Relaxed structures: CoPd2Ni

In CoPd2Ni, every Pd atom was replaced by Fe, Cu, Ru or Pt. Each began in the structure of CoPd2Ni, and the atoms and the lattice relaxed within its symmetry.

CoPd2Ni (P3m1), spin-polarized, relaxed in LDA (SIESTA):
{"group": "P3m1", "cell": {"a": 2.621, "c": 8.302}, "sites": [["Co", "1a", 0, 0, 0.6107], ["Ni", "1b", "1/3", "2/3", 0.3911], ["Pd", "1a", 0, 0, 0.1398], ["Pd", "1b", "1/3", "2/3", 0.8583]]}

CoCu2Ni (P3m1), spin-polarized, relaxed in LDA (SIESTA):
{"group": "P3m1", "cell": {"a": 2.441, "c": 8.067}, "sites": [["Co", "1a", 0, 0, 0.6194], ["Cu", "1a", 0, 0, 0.128], ["Cu", "1b", "1/3", "2/3", 0.8728], ["Ni", "1b", "1/3", "2/3", 0.3798]]}

CoRu2Ni (P3m1), spin-polarized, relaxed in LDA (SIESTA):
{"group": "P3m1", "cell": {"a": 2.611, "c": 7.988}, "sites": [["Co", "1a", 0, 0, 0.6197], ["Ni", "1b", "1/3", "2/3", 0.3837], ["Ru", "1a", 0, 0, 0.13], ["Ru", "1b", "1/3", "2/3", 0.8666]]}

CoPt2Ni (P3m1), spin-polarized, relaxed in LDA (SIESTA):
{"group": "P3m1", "cell": {"a": 2.649, "c": 8.417}, "sites": [["Co", "1a", 0, 0, 0.6088], ["Ni", "1b", "1/3", "2/3", 0.393], ["Pt", "1a", 0, 0, 0.1435], ["Pt", "1b", "1/3", "2/3", 0.8546]]}

CoFe2Ni (P3m1), held on the lattice of CoPd2Ni, spin-polarized, relaxed in PBEsol (VASP):
{"group": "P3m1", "cell": {"a": 2.646, "c": 8.397}, "sites": [["Co", "1a", 0, 0, 0.6199], ["Fe", "1a", 0, 0, 0.1321], ["Fe", "1b", "1/3", "2/3", 0.87], ["Ni", "1b", "1/3", "2/3", 0.378]]}

CoFe2Ni (P3m1), held on the lattice of CoPd2Ni, spin-polarized, relaxed in LDA (SIESTA):
{"group": "P3m1", "cell": {"a": 2.621, "c": 8.302}, "sites": [["Co", "1a", 0, 0, 0.6199], ["Fe", "1a", 0, 0, 0.1323], ["Fe", "1b", "1/3", "2/3", 0.8696], ["Ni", "1b", "1/3", "2/3", 0.3782]]}
